Computed properties of Zn4Al (Cmmm)

Zn4Al was modelled from Au4Al (Cmmm) by replacing Au by Zn.

r2SCAN: meta-GGA DFT (our DFT code), gave the structure
HSE06: hybrid DFT (our DFT code), relaxed for itself

Computing times, on virtual CPUs of a shared AMD EPYC server
Method | k-points | One run
r2SCAN (our DFT code) | 10×10×9 | 65 s on 1 CPU
r2SCAN+D4+SOC (our DFT code) | 10×10×9 | 86 s on 1 CPU
HSE06 (our DFT code) | 8×8×7 | 32 s on 4 CPUs
One run is the wall time to compute the 5-atom cell from scratch, at fixed geometry with those k-points, plus any analysis of its bands, orbitals and charges, which differs between methods.

A machine-learned potential finds that this structure, once disturbed, distorts and gains at least 32 meV per atom. The plasma energy is the unscreened one, from the bands' slopes on the Fermi surface, which was sampled on a fine grid of its own, and not on the k-mesh. It is not the plasmon's energy, which is shifted by transitions between bands. Among metals that have been measured, Drude fits to optical data mostly come within 10% of such values for simple and noble metals. They are up to about 40% lower for transition metals and their compounds, and lower still for strongly correlated ones. The mean over directions is a root mean square. The product ρλ of resistivity and mean free path follows from the Fermi surface alone, which was sampled on a fine grid of its own, and not on the k-mesh. It assumes one mean free path λ for all electrons, and gives neither ρ nor λ by itself. The smaller it is, the less resistivity a thin film's or wire's surfaces add. As a guide to real films it is rough: among metals that have been measured, fits to resistivity against thickness match it for some, and are larger for most, at times tenfold. The mean over directions is a harmonic one. HSE06 tends to make a metal's bands too wide and its moments too large, so a GGA is often nearer to measurement.

Property | r2SCAN | HSE06
Formation energy (eV/atom) | 0.097 | 0.109
Volume per atom (Å³) | 16.19 | 17.07
Drude plasma energy (mean over directions), in eV | 7.00 | n/a
Resistivity times mean free path, ρλ (mean over directions), in 10⁻¹⁶ Ω m² | 11.9 | n/a

It has no band gap in r2SCAN, and the states at the Fermi level are mainly Zn p, Zn s and Al p. It has none in HSE06 either. GAM in the program VASP disagrees on the formation energy, giving 0.264 eV/atom.

At 0 K, PBEsol in our DFT code finds it unstable, with imaginary vibration at the zone centre (down to 65i cm⁻¹). In r2SCAN it is unstable against its elements.

data_Zn4Al
_symmetry_space_group_name_H-M 'Cmmm'
_symmetry_Int_Tables_number 65
_cell_length_a 4.42
_cell_length_b 8.362
_cell_length_c 4.381
_cell_angle_alpha 90
_cell_angle_beta 90
_cell_angle_gamma 90
loop_
_atom_site_label
_atom_site_fract_x
_atom_site_fract_y
_atom_site_fract_z
Al1 0 0 0
Zn1 0 0.3374 0
Zn2 0 0.1605 0.5